Relaxed structures: SnS

Films of SnS with (010) faces were cut to different thicknesses. Each has the bulk's composition, and bare surfaces. The in-plane lattice was held at the bulk's, and all atoms relaxed.

The (010) surface of SnS (Pnma), 4.0 Å film, relaxed in LDA (CP2K):
8
Lattice="4.2685 0 0 0 10.9639 0 0 0 15.013" pbc="T T F"
S 2.134 1.597 6.603
S 0 7.079 6.603
Sn 2.134 4.104 6.857
Sn 0 9.586 6.857
Sn 0 1.378 8.156
Sn 2.134 6.86 8.156
S 0 3.885 8.41
S 2.134 9.367 8.41

The (010) surface of SnS (Pnma), 6.0 Å film, relaxed in LDA (CP2K):
12
Lattice="4.2685 0 0 0 10.9639 0 0 0 17.026" pbc="T T F"
S 2.134 1.65 6.692
Sn 2.133 4.039 6.673
S 0 7.132 6.692
Sn 0.001 9.52 6.673
Sn 4.263 1.386 8.513
S 4.267 3.989 8.513
Sn 2.14 6.868 8.513
S 2.135 9.471 8.513
S 2.134 1.65 10.334
S 0 7.132 10.334
Sn 2.133 4.039 10.353
Sn 0.001 9.52 10.353

The (010) surface of SnS (Pnma), 8.1 Å film, relaxed in PBEsol (VASP):
16
Lattice="4.2288 0 0 0 11.1377 0 0 0 19.0389" pbc="T T F"
S 2.114 1.567 6.565
S 0 7.136 6.565
Sn 2.114 4.065 6.801
Sn 0 9.634 6.801
Sn 0 1.316 8.242
Sn 2.114 6.884 8.242
S 0 3.905 8.484
S 2.114 9.474 8.484
S 2.114 1.664 10.555
S 0 7.233 10.555
Sn 2.115 4.253 10.797
Sn 0 9.822 10.797
Sn 0 1.503 12.238
Sn 2.114 7.072 12.238
S 0 4.002 12.474
S 2.114 9.571 12.474

The (010) surface of SnS (Pnma), 8.1 Å film, relaxed in LDA (CP2K):
16
Lattice="4.2685 0 0 0 10.9639 0 0 0 19.0389" pbc="T T F"
S 2.134 1.537 6.636
S 0 7.019 6.636
Sn 2.134 4.01 6.819
Sn 0 9.492 6.819
Sn 0 1.303 8.277
Sn 2.134 6.785 8.277
S 0 3.866 8.476
S 2.134 9.348 8.476
S 2.134 1.616 10.563
S 0 7.098 10.563
Sn 2.134 4.179 10.762
Sn 0 9.661 10.762
Sn 0 1.472 12.22
Sn 2.134 6.954 12.22
S 0 3.945 12.403
S 2.134 9.427 12.403
